Relaxed structures: Zn2STe

In Zn2STe, one S atom in 7 was replaced by P, Cl or Se. All runs used one cell of 28 atoms, in which the atoms and the lattice relaxed.

P substituting for S in Zn2STe (R3m), 1 in 7, relaxed in PBE (GPAW):
{"group": "R3", "cell": {"a": 10.776, "c": 20.431}, "sites": [["P", "3a", 0, 0, 0.8752], ["S", "9b", 0.0469, 0.2365, 0.5414], ["S", "9b", 0.1434, 0.7137, 0.8741], ["Te", "3a", 0, 0, 0.377], ["Te", "9b", 0.0469, 0.2377, 0.0447], ["Te", "9b", 0.1412, 0.7149, 0.3769], ["Zn", "3a", 0, 0, 0.5093], ["Zn", "3a", 0, 0, 0.9873], ["Zn", "9b", 0.0476, 0.2371, 0.6557], ["Zn", "9b", 0.0478, 0.2388, 0.1758], ["Zn", "9b", 0.1435, 0.716, 0.9881], ["Zn", "9b", 0.1503, 0.7127, 0.5104]]}

Cl substituting for S in Zn2STe (R3m), 1 in 7, relaxed in PBE (GPAW):
{"group": "R3", "cell": {"a": 11.069, "c": 20.085}, "sites": [["Cl", "3a", 0, 0, 0.8765], ["S", "9b", 0.0445, 0.2335, 0.5416], ["S", "9b", 0.1437, 0.7091, 0.8742], ["Te", "3a", 0, 0, 0.376], ["Te", "9b", 0.0497, 0.2406, 0.0414], ["Te", "9b", 0.1438, 0.7144, 0.3755], ["Zn", "3a", 0, 0, 0.51], ["Zn", "3a", 0, 0, 0.9967], ["Zn", "9b", 0.0437, 0.2367, 0.1752], ["Zn", "9b", 0.0486, 0.2396, 0.6587], ["Zn", "9b", 0.1117, 0.722, 0.5057], ["Zn", "9b", 0.1422, 0.7112, 0.9913]]}

Se substituting for S in Zn2STe (R3m), 1 in 7, relaxed in PBE (GPAW):
{"group": "R3", "cell": {"a": 10.914, "c": 20.21}, "sites": [["S", "9b", 0.0458, 0.81, 0.7923], ["S", "9b", 0.1439, 0.4306, 0.125], ["Se", "3a", 0, 0, 0.1255], ["Te", "3a", 0, 0, 0.6239], ["Te", "9b", 0.048, 0.8088, 0.2912], ["Te", "9b", 0.1413, 0.4264, 0.6233], ["Zn", "3a", 0, 0, 0.0041], ["Zn", "3a", 0, 0, 0.4919], ["Zn", "9b", 0.0474, 0.81, 0.6762], ["Zn", "9b", 0.0494, 0.8026, 0.1595], ["Zn", "9b", 0.1417, 0.4283, 0.492], ["Zn", "9b", 0.1434, 0.4287, 0.0087]]}
